Relaxed structures: CuGe

One point defect at a time was put into CuGe: Cu vacancy; Ge vacancy; Cu-on-Ge antisite. The perfect cell has 32 atoms. Its lattice was held, and the atoms relaxed.

CuGe (P63/mmc), relaxed in r2SCAN:
{"group": "P6_3/mmc", "cell": {"a": 3.795, "c": 4.893}, "sites": [["Cu", "2a", 0, 0, 0], ["Ge", "2c", "1/3", "2/3", 0.25]]}

CuGe (P63/mmc), relaxed in PBEsol:
{"group": "P6_3/mmc", "cell": {"a": 3.781, "c": 4.865}, "sites": [["Cu", "2a", 0, 0, 0], ["Ge", "2d", "1/3", "2/3", 0.75]]}

CuGe (P63/mmc), relaxed in r2SCAN+SOC:
{"group": "P6_3/mmc", "cell": {"a": 3.796, "c": 4.888}, "sites": [["Cu", "2a", 0, 0, 0], ["Ge", "2c", "1/3", "2/3", 0.25]]}

A neutral Cu vacancy in CuGe (P63/mmc), 32-atom cell, relaxed in r2SCAN:
{"group": "P-3m1", "cell": {"a": 7.59, "c": 9.787}, "sites": [["Cu", "1b", 0, 0, 0.5], ["Cu", "2c", 0, 0, 0.2418], ["Cu", "3e", 0, 0.5, 0], ["Cu", "3f", 0, 0.5, 0.5], ["Cu", "6i", 0.0035, 0.5018, 0.2498], ["Ge", "2d", "1/3", "2/3", 0.3706], ["Ge", "2d", "1/3", "2/3", 0.8708], ["Ge", "6i", 0.1616, 0.3231, 0.1175], ["Ge", "6i", 0.1656, 0.3311, 0.626]]}

A neutral Cu vacancy in CuGe (P63/mmc), 32-atom cell, relaxed in PBEsol:
{"group": "P-3m1", "cell": {"a": 7.561, "c": 9.729}, "sites": [["Cu", "1b", 0, 0, 0.5], ["Cu", "2c", 0, 0, 0.2426], ["Cu", "3e", 0, 0.5, 0], ["Cu", "3f", 0, 0.5, 0.5], ["Cu", "6i", 0.005, 0.5025, 0.2495], ["Ge", "2d", "1/3", "2/3", 0.3725], ["Ge", "2d", "1/3", "2/3", 0.8705], ["Ge", "6i", 0.1604, 0.3208, 0.1162], ["Ge", "6i", 0.1658, 0.3316, 0.6264]]}

A neutral Cu vacancy in CuGe (P63/mmc), 32-atom cell, relaxed in r2SCAN+SOC:
{"group": "P-3m1", "cell": {"a": 7.593, "c": 9.775}, "sites": [["Cu", "1b", 0, 0, 0.5], ["Cu", "2c", 0, 0, 0.2417], ["Cu", "3e", 0, 0.5, 0], ["Cu", "3f", 0, 0.5, 0.5], ["Cu", "6i", 0.0034, 0.5017, 0.2499], ["Ge", "2d", "1/3", "2/3", 0.3704], ["Ge", "2d", "1/3", "2/3", 0.8707], ["Ge", "6i", 0.1618, 0.3235, 0.1179], ["Ge", "6i", 0.1656, 0.3311, 0.6263]]}

A neutral Ge vacancy in CuGe (P63/mmc), 32-atom cell, relaxed in r2SCAN:
{"group": "P-6m2", "cell": {"a": 7.59, "c": 9.787}, "sites": [["Cu", "2h", "1/3", "2/3", 0.1243], ["Cu", "2h", "1/3", "2/3", 0.3725], ["Cu", "6n", 0.3267, 0.1634, 0.3753], ["Cu", "6n", 0.3447, 0.1724, 0.1258], ["Ge", "1b", 0, 0, 0.5], ["Ge", "2i", "2/3", "1/3", 0.2643], ["Ge", "3j", 0.5002, 0.0004, 0], ["Ge", "3k", 0.002, 0.501, 0.5], ["Ge", "6n", 0.1657, 0.3313, 0.2434]]}

A neutral Ge vacancy in CuGe (P63/mmc), 32-atom cell, relaxed in PBEsol:
{"group": "P-6m2", "cell": {"a": 7.561, "c": 9.729}, "sites": [["Cu", "2h", "1/3", "2/3", 0.1243], ["Cu", "2h", "1/3", "2/3", 0.3728], ["Cu", "6n", 0.3283, 0.1642, 0.3752], ["Cu", "6n", 0.3404, 0.1702, 0.1253], ["Ge", "1b", 0, 0, 0.5], ["Ge", "2i", "2/3", "1/3", 0.2593], ["Ge", "3j", 0.5005, 0.0011, 0], ["Ge", "3k", 0.0019, 0.5009, 0.5], ["Ge", "6n", 0.1658, 0.3317, 0.2447]]}

A neutral Ge vacancy in CuGe (P63/mmc), 32-atom cell, relaxed in r2SCAN+SOC:
{"group": "P-6m2", "cell": {"a": 7.593, "c": 9.775}, "sites": [["Cu", "2h", "1/3", "2/3", 0.1243], ["Cu", "2h", "1/3", "2/3", 0.3724], ["Cu", "6n", 0.3266, 0.1633, 0.3754], ["Cu", "6n", 0.3451, 0.1726, 0.1258], ["Ge", "1b", 0, 0, 0.5], ["Ge", "2i", "2/3", "1/3", 0.2647], ["Ge", "3j", 0.5002, 0.0003, 0], ["Ge", "3k", 0.002, 0.501, 0.5], ["Ge", "6n", 0.1655, 0.3309, 0.243]]}

A neutral Cu-on-Ge antisite in CuGe (P63/mmc), 32-atom cell, relaxed in r2SCAN:
{"group": "P-6m2", "cell": {"a": 7.59, "c": 9.787}, "sites": [["Cu", "1a", 0, 0, 0], ["Cu", "2h", "1/3", "2/3", 0.125], ["Cu", "2h", "1/3", "2/3", 0.3735], ["Cu", "6n", 0.3315, 0.1658, 0.3751], ["Cu", "6n", 0.3366, 0.1683, 0.1248], ["Ge", "1b", 0, 0, 0.5], ["Ge", "2i", "2/3", "1/3", 0.2539], ["Ge", "3j", 0.0002, 0.5001, 0], ["Ge", "3k", 0.001, 0.5005, 0.5], ["Ge", "6n", 0.1649, 0.3298, 0.2443]]}

A neutral Cu-on-Ge antisite in CuGe (P63/mmc), 32-atom cell, relaxed in PBEsol:
{"group": "P-6m2", "cell": {"a": 7.561, "c": 9.729}, "sites": [["Cu", "1a", 0, 0, 0], ["Cu", "2h", "1/3", "2/3", 0.125], ["Cu", "2h", "1/3", "2/3", 0.3736], ["Cu", "6n", 0.3325, 0.1662, 0.3751], ["Cu", "6n", 0.335, 0.1675, 0.1247], ["Ge", "1b", 0, 0, 0.5], ["Ge", "2i", "2/3", "1/3", 0.2514], ["Ge", "3j", 0, 0.5, 0], ["Ge", "3k", 0.0012, 0.5006, 0.5], ["Ge", "6n", 0.165, 0.3301, 0.2452]]}

A neutral Cu-on-Ge antisite in CuGe (P63/mmc), 32-atom cell, relaxed in r2SCAN+SOC:
{"group": "P-6m2", "cell": {"a": 7.593, "c": 9.775}, "sites": [["Cu", "1a", 0, 0, 0], ["Cu", "2h", "1/3", "2/3", 0.1251], ["Cu", "2h", "1/3", "2/3", 0.3736], ["Cu", "6n", 0.3316, 0.1658, 0.3751], ["Cu", "6n", 0.3366, 0.1683, 0.1248], ["Ge", "1b", 0, 0, 0.5], ["Ge", "2i", "2/3", "1/3", 0.2538], ["Ge", "3j", 0.0004, 0.5002, 0], ["Ge", "3k", 0.0007, 0.5003, 0.5], ["Ge", "6n", 0.1648, 0.3296, 0.2441]]}
